Relaxed structures: Sn2NbMo2S10

In Sn2NbMo2S10, every Nb atom was replaced by Ti or Zr. Each began in the structure of Sn2NbMo2S10, and the atoms and the lattice relaxed within its symmetry.

Sn2NbMo2S10 (P-3m1), unstable to distortion according to a learned potential, relaxed in rVV10:
{"group": "P-3m1", "cell": {"a": 3.508, "c": 29.256}, "sites": [["Mo", "2c", 0, 0, 0.1955], ["Nb", "1a", 0, 0, 0], ["S", "2d", "1/3", "2/3", 0.0515], ["S", "2d", "1/3", "2/3", 0.2449], ["S", "2d", "1/3", "2/3", 0.4485], ["S", "2d", "1/3", "2/3", 0.6586], ["S", "2d", "1/3", "2/3", 0.8541], ["Sn", "2c", 0, 0, 0.395]]}
